Relaxed structures: TiCo2

In TiCo2, a fraction x of the Co atoms was replaced by Ni. Every composition used one cell of 12 atoms with 8 of these sites, and the atoms and the lattice relaxed.

Ti4Co7Ni (P2/m), relaxed in PBEsol:
{"group": "P2/m", "cell": {"a": 4.635, "b": 4.645, "c": 6.56, "beta": 90.17}, "sites": [["Co", "1d", 0.5, 0, 0], ["Co", "1f", 0, 0.5, 0.5], ["Co", "1h", 0.5, 0.5, 0.5], ["Co", "4o", 0.2531, 0.2498, 0.2513], ["Ni", "1a", 0, 0, 0], ["Ti", "2m", 0.2493, 0, 0.6236], ["Ti", "2n", 0.2505, 0.5, 0.874]]}

Ti4Co7Ni (P2/m), relaxed in HSE06:
{"group": "P2/m", "cell": {"a": 4.644, "b": 4.636, "c": 6.557, "beta": 90.01}, "sites": [["Co", "1b", 0, 0.5, 0], ["Co", "1c", 0, 0, 0.5], ["Co", "1e", 0.5, 0.5, 0], ["Co", "4o", 0.2468, 0.2493, 0.2492], ["Ni", "1g", 0.5, 0, 0.5], ["Ti", "2m", 0.2488, 0, 0.8785], ["Ti", "2n", 0.2482, 0.5, 0.6297]]}

TiCoNi (Imma), spin-polarized, relaxed in r2SCAN (doubtful):
{"group": "Imma", "cell": {"a": 4.622, "b": 4.72, "c": 6.792}, "sites": [["Co", "4c", 0.25, 0.25, 0.25], ["Ni", "4a", 0, 0, 0], ["Ti", "4e", 0, 0.25, 0.625]]}

TiCoNi (Imma), spin-polarized, relaxed in PBEsol:
{"group": "Imma", "cell": {"a": 4.621, "b": 4.68, "c": 6.602}, "sites": [["Co", "4a", 0, 0, 0], ["Ni", "4d", 0.25, 0.25, 0.75], ["Ti", "4e", 0, 0.25, 0.3737]]}

Ti4CoNi7 (P2/m), relaxed in PBEsol:
{"group": "P2/m", "cell": {"a": 4.683, "b": 4.665, "c": 6.61, "beta": 90.35}, "sites": [["Co", "1c", 0, 0, 0.5], ["Ni", "1b", 0, 0.5, 0], ["Ni", "1e", 0.5, 0.5, 0], ["Ni", "1g", 0.5, 0, 0.5], ["Ni", "4o", 0.2496, 0.2496, 0.2502], ["Ti", "2m", 0.2496, 0, 0.8717], ["Ti", "2n", 0.2484, 0.5, 0.6231]]}

Ti4CoNi7 (P2/m), relaxed in HSE06:
{"group": "P2/m", "cell": {"a": 4.706, "b": 4.666, "c": 6.629, "beta": 90.77}, "sites": [["Co", "1c", 0, 0, 0.5], ["Ni", "1b", 0, 0.5, 0], ["Ni", "1e", 0.5, 0.5, 0], ["Ni", "1g", 0.5, 0, 0.5], ["Ni", "4o", 0.2493, 0.25, 0.2499], ["Ti", "2m", 0.2473, 0, 0.8708], ["Ti", "2n", 0.25, 0.5, 0.6207]]}

TiNi2 (Fd-3m), relaxed in r2SCAN:
{"group": "Fd-3m", "origin": 2, "cell": {"a": 6.646}, "sites": [["Ni", "16c", 0, 0, 0], ["Ti", "8b", 0.125, 0.125, 0.625]]}

TiNi2 (started in Fd-3m), relaxed in HSE06:
{"group": "I4_1/amd", "origin": 2, "cell": {"a": 4.694, "c": 6.64}, "sites": [["Ni", "8c", 0, 0, 0], ["Ti", "4b", 0, 0.25, 0.375]]}
